Relaxed structures: HgGa2S2Se2

One point defect at a time was put into HgGa2S2Se2: Ga vacancy (site 2 of 2); Li interstitial. The perfect cell has 35 atoms. Its lattice was held, and the atoms relaxed.

HgGa2S2Se2 (C2), relaxed in PBEsol:
{"group": "C2", "cell": {"a": 7.841, "b": 10.502, "c": 5.572, "beta": 133.61}, "sites": [["Ga", "2a", 0, 0.4974, 0], ["Ga", "2b", 0, 0.2549, 0.5], ["Hg", "2a", 0, 0.9986, 0], ["S", "4c", 0.2277, 0.3628, 0.9952], ["Se", "4c", 0.2152, 0.6422, 0.4657]]}

A neutral Ga vacancy (site 2 of 2) in HgGa2S2Se2 (C2), 35-atom cell, spin-polarized, relaxed in r2SCAN:
{"group": "C2", "cell": {"a": 18.035, "b": 10.531, "c": 12.552, "beta": 134.02}, "sites": [["Ga", "2a", 0, 0.2977, 0], ["Ga", "4c", 0.0992, 0.8054, 0.7964], ["Ga", "4c", 0.1059, 0.0585, 0.3029], ["Ga", "4c", 0.1865, 0.5529, 0.0817], ["Ga", "4c", 0.1982, 0.2879, 0.6069], ["Hg", "2a", 0, 0.8082, 0], ["Hg", "4c", 0.103, 0.2767, 0.8061], ["Hg", "4c", 0.1972, 0.8107, 0.6149], ["S", "4c", 0.0402, 0.1607, 0.9056], ["S", "4c", 0.0515, 0.6719, 0.8866], ["S", "4c", 0.1106, 0.678, 0.6633], ["S", "4c", 0.1684, 0.148, 0.7109], ["S", "4c", 0.2383, 0.1822, 0.4944], ["Se", "4c", 0.035, 0.4139, 0.4464], ["Se", "4c", 0.0381, 0.9517, 0.3863], ["Se", "4c", 0.1323, 0.4428, 0.1873], ["Se", "4c", 0.1707, 0.9433, 0.2144], ["Se", "4c", 0.244, 0.9373, 0.9988]]}

A neutral Ga vacancy (site 2 of 2) in HgGa2S2Se2 (C2), 35-atom cell, spin-polarized, relaxed in PBEsol:
{"group": "C2", "cell": {"a": 17.773, "b": 10.502, "c": 12.362, "beta": 133.95}, "sites": [["Ga", "2a", 0, 0.2986, 0], ["Ga", "4c", 0.0993, 0.8041, 0.7957], ["Ga", "4c", 0.1049, 0.0579, 0.302], ["Ga", "4c", 0.1872, 0.5529, 0.0832], ["Ga", "4c", 0.1981, 0.2897, 0.6067], ["Hg", "2a", 0, 0.8065, 0], ["Hg", "4c", 0.1027, 0.2791, 0.805], ["Hg", "4c", 0.1985, 0.8075, 0.6148], ["S", "4c", 0.0439, 0.1597, 0.9091], ["S", "4c", 0.0486, 0.6698, 0.884], ["S", "4c", 0.1106, 0.6744, 0.6618], ["S", "4c", 0.1643, 0.1468, 0.7062], ["S", "4c", 0.2414, 0.1793, 0.4977], ["Se", "4c", 0.0349, 0.4199, 0.4447], ["Se", "4c", 0.038, 0.9523, 0.3905], ["Se", "4c", 0.1326, 0.4445, 0.192], ["Se", "4c", 0.1702, 0.9452, 0.2098], ["Se", "4c", 0.2431, 0.9392, 0.0012]]}

A neutral Li interstitial in HgGa2S2Se2 (C2), 35-atom cell, relaxed in r2SCAN:
36
Lattice="-8.042 5.2656 -4.0796 -8.042 -5.2656 -4.0796 -3.8201 5.2656 8.1829" pbc="T T T"
Se -15.972 1.532 -6.009
S -10.233 3.855 -4.221
S -9.882 -1.388 -4.079
Hg -11.969 0.121 -4.142
Se -8.15 1.54 -2.239
Ga -9.993 -2.511 -2.09
Ga -14.011 2.723 -2.076
Ga -6.058 2.706 -2.063
Se -3.959 1.548 -1.896
Se -11.91 1.563 -1.915
S -10.187 -1.409 -0.096
Hg -7.983 -0.063 -0.146
Ga -4.012 -0.044 -0.091
S -14.16 3.841 -0.079
S -6.169 3.97 -0.125
S -5.82 -1.425 0.006
Ga -11.941 0.053 -0.041
S -9.792 3.857 0.024
Ga -15.968 5.222 0.019
Ga -8.038 5.319 -0.031
S -17.788 3.855 0.069
Hg -11.997 5.203 0.074
Se -16.02 6.813 1.823
Se -8.069 6.829 1.842
Se -3.942 1.387 1.865
Se -12.049 1.532 1.857
Ga -9.987 2.755 2.017
Li -5.969 2.849 2.004
Ga -13.922 7.972 1.991
Se -7.996 1.387 2.142
Se -11.829 6.805 2.167
S -10.097 3.878 4.006
Hg -11.9 0.03 4.055
S -5.769 3.97 4.133
Ga -11.9 5.291 4.055
Hg -8.01 5.386 4.069

A neutral Li interstitial in HgGa2S2Se2 (C2), 35-atom cell, relaxed in PBEsol:
36
Lattice="-7.9214 5.2508 -4.0274 -7.9214 -5.2508 -4.0274 -3.7599 5.2508 8.0723" pbc="T T T"
Se -15.675 1.552 -5.957
S -9.749 -1.402 -4.081
Hg -11.794 0.105 -4.083
S -10.062 3.818 -4.113
Se -8.088 1.555 -2.193
Ga -9.833 -2.501 -2.075
Ga -13.799 2.713 -2.052
Ga -5.972 2.686 -2.052
Se -11.676 1.584 -1.91
Se -3.851 1.566 -1.894
S -10.02 -1.429 -0.06
Hg -7.861 -0.067 -0.148
Ga -3.95 -0.043 -0.104
S -6.063 3.963 -0.123
S -5.746 -1.447 -0.043
Ga -11.749 0.068 -0.039
S -17.536 3.818 0.009
S -13.93 3.804 -0.034
S -9.657 3.822 -0.018
Ga -15.727 5.208 0.027
Ga -7.928 5.319 -0.038
Hg -11.815 5.184 0.071
Se -15.826 6.816 1.817
Se -8.001 6.835 1.832
Se -3.901 1.383 1.852
Se -11.924 1.552 1.852
Ga -9.844 2.75 1.997
Li -5.878 2.866 1.975
Ga -13.704 7.937 1.975
Se -7.854 1.383 2.098
Se -11.589 6.806 2.116
Hg -11.718 0.021 3.997
S -9.928 3.849 4.004
Ga -11.718 5.285 3.997
Hg -7.882 5.356 4.005
S -5.692 3.963 4.073
